Relaxed structures: Mg3Cd2O5

Biaxial strain was applied to Mg3Cd2O5 in the (100) plane. Positive strain is tensile. Indices refer to the conventional cell of the ordered crystal (I4/mmm). On the cubic axes of the simpler crystal in which Mg and Cd aren't told apart, (100) is of the type {110}. The atoms and the rest of the lattice relaxed, so that the only stress is the imposed one.

Mg3Cd2O5 (I4/mmm), -1.2% biaxial strain in the (100) plane, relaxed in PBEsol (VASP):
{"group": "Immm", "cell": {"a": 3.132, "b": 3.2, "c": 21.967}, "sites": [["Cd", "4j", 0, 0.5, 0.3973], ["Mg", "2d", 0, 0.5, 0], ["Mg", "4j", 0, 0.5, 0.202], ["O", "2b", 0, 0.5, 0.5], ["O", "4j", 0, 0.5, 0.1018], ["O", "4j", 0, 0.5, 0.2943]]}

Mg3Cd2O5 (I4/mmm), +1.2% biaxial strain in the (100) plane, relaxed in PBEsol (VASP):
{"group": "Immm", "cell": {"a": 3.142, "b": 3.208, "c": 22.5}, "sites": [["Cd", "4i", 0, 0, 0.1028], ["Mg", "2c", 0, 0, 0.5], ["Mg", "4i", 0, 0, 0.2973], ["O", "2a", 0, 0, 0], ["O", "4i", 0, 0, 0.2057], ["O", "4i", 0, 0, 0.3978]]}

Mg3Cd2O5 (I4/mmm), +2.4% biaxial strain in the (100) plane, relaxed in PBEsol (VASP):
{"group": "Immm", "cell": {"a": 3.117, "b": 3.246, "c": 22.767}, "sites": [["Cd", "4j", 0, 0.5, 0.3972], ["Mg", "2d", 0, 0.5, 0], ["Mg", "4j", 0, 0.5, 0.2031], ["O", "2b", 0, 0.5, 0.5], ["O", "4j", 0, 0.5, 0.1024], ["O", "4j", 0, 0.5, 0.2943]]}

Mg3Cd2O5 (I4/mmm), +2.4% biaxial strain in the (100) plane, other dimensions held, relaxed in PBEsol (VASP):
{"group": "Immm", "cell": {"a": 3.17, "b": 3.246, "c": 22.767}, "sites": [["Cd", "4i", 0, 0, 0.1028], ["Mg", "2c", 0, 0, 0.5], ["Mg", "4i", 0, 0, 0.297], ["O", "2a", 0, 0, 0], ["O", "4i", 0, 0, 0.2057], ["O", "4i", 0, 0, 0.3975]]}
